Crystal record: Ag3Al5 (Fmm2)

The starting structure is a calculated one from the Alexandria database (agm003264774).

r2SCAN: meta-GGA DFT (our DFT code), gave the structure
PBEsol: plane-wave DFT (our DFT code), relaxed for itself
PET-OMAD-S: machine-learned potential, relaxed for itself

Computing times, on virtual CPUs of a shared AMD EPYC server
Method | k-points | One run
r2SCAN (our DFT code) | 8×8×8 | 81 s on 1 CPU
PBEsol (our DFT code) | 8×8×8 | 58 s on 1 CPU
LAK (VASP) | 8×8×8 | not given
TM (VASP) | 8×8×8 | not given
HSE06 (our DFT code) | 7×7×7 | 54 s on 6 CPUs
HISS (our DFT code) | 7×7×7 | 60 s on 6 CPUs
PET-OMAD-S | n/a | under 1 s on 1 CPU
One run is the wall time to compute the 8-atom cell from scratch, at fixed geometry with those k-points, plus any analysis of its bands, orbitals and charges, which differs between methods.

The resistivity is only the part that phonons cause in a perfect, ordered crystal, by the Boltzmann equation with harmonic phonons and no thermal expansion. In tests, half of 74 compounds measured 1.1 to 2 times r2SCAN's value, or 1.2 to 2.1 times PBEsol's, in part from their defects. A quarter measured more, carbides often several times as much, and a few about a third less than was computed. The mean over directions is the inverse of the mean conductivity, and is near a polycrystal's value.

data_Ag3Al5
_symmetry_space_group_name_H-M 'Fmm2'
_symmetry_Int_Tables_number 42
_cell_length_a 5.775
_cell_length_b 8.027
_cell_length_c 11.319
_cell_angle_alpha 90
_cell_angle_beta 90
_cell_angle_gamma 90
loop_
_atom_site_label
_atom_site_fract_x
_atom_site_fract_y
_atom_site_fract_z
Al1 0 0 0.2584
Al2 0 0 0.5045
Al3 0 0 0.758
Al4 0.25 0.25 0.3845
Ag1 0 0 0.001
Ag2 0.25 0.25 0.1374

Property | Method and value
Formation energy (eV/atom) | r2SCAN gives 0.012, PBEsol gives −0.046, PET-OMAD-S gives −0.058
Volume per atom (Å³) | r2SCAN gives 16.40, PBEsol gives 16.24, PET-OMAD-S gives 16.15
Resistivity from phonons at 300 K (mean over directions), in μΩ cm | r2SCAN gives 7.72, PBEsol gives 7.94
Bulk modulus (GPa) | PBEsol gives 99, PET-OMAD-S gives 97

It has no band gap in r2SCAN. It has none in HSE06 or HISS either.

At 0 K, r2SCAN finds no imaginary vibration in a supercell of 216 atoms.